Relaxed structures: In2AlPAs2

Films of In2AlPAs2 with (010) faces were cut to different thicknesses. Each has the bulk's composition, and bare surfaces. Indices refer to the conventional cell of the ordered crystal (Cm). The in-plane lattice was held at the bulk's, and all atoms relaxed.

The (010) surface of In2AlPAs2 (Cm), 4.2 Å film, relaxed in PBE (Quantum ESPRESSO):
12
Lattice="12.6009 0.0008 0 -0.0173 5.957 0 0 0 15.105" pbc="T T F"
As 6.318 3.05 6.15
As 1.93 3.284 6.203
P 10.623 3.28 6.408
In 4.201 4.255 7.178
In 8.409 4.227 7.269
Al 12.557 4.245 7.316
In 2.117 1.249 7.836
Al 6.265 1.266 7.789
In 10.51 1.277 7.927
P 4.331 0.301 8.697
As 8.239 0.305 8.902
As 0.027 0.071 8.955

The (010) surface of In2AlPAs2 (Cm), 6.3 Å film, relaxed in PBE (Quantum ESPRESSO):
18
Lattice="12.6009 0.0008 0 -0.0173 5.957 0 0 0 17.21" pbc="T T F"
As 1.958 3.019 6.192
As 6.277 2.807 6.316
P 10.634 3.036 6.292
In 8.45 4.227 6.845
Al 12.549 4.207 6.929
In 4.167 4.321 6.856
As 0.006 0.061 8.605
P 4.288 0.291 8.605
As 8.306 0.292 8.605
Al 6.235 1.731 8.605
In 2.119 1.751 8.605
In 10.539 1.792 8.605
Al 12.549 4.207 10.281
In 8.45 4.227 10.365
In 4.167 4.321 10.354
As 6.277 2.807 10.894
P 10.634 3.036 10.918
As 1.958 3.019 11.018

The (010) surface of In2AlPAs2 (Cm), 8.4 Å film, relaxed in PBE (Quantum ESPRESSO):
24
Lattice="12.6009 0.0008 0 -0.0173 5.957 0 0 0 19.3151" pbc="T T F"
As 1.938 3.039 6.173
As 6.284 2.804 6.253
P 10.645 3.039 6.308
In 4.171 4.236 6.964
In 8.446 4.162 6.956
Al 12.548 4.163 7.066
Al 6.244 1.612 8.436
In 2.111 1.624 8.451
In 10.54 1.697 8.512
P 4.298 0.223 8.624
As 8.306 0.224 8.643
As 12.581 5.946 8.747
As 6.289 2.967 10.568
As 1.997 3.202 10.672
P 10.589 3.202 10.691
In 4.23 4.675 10.804
In 8.403 4.603 10.864
Al 12.535 4.59 10.879
Al 6.256 1.184 12.249
In 2.155 1.183 12.36
In 10.48 1.258 12.351
P 4.354 0.06 13.007
As 8.247 0.061 13.142
As 12.576 5.783 13.062
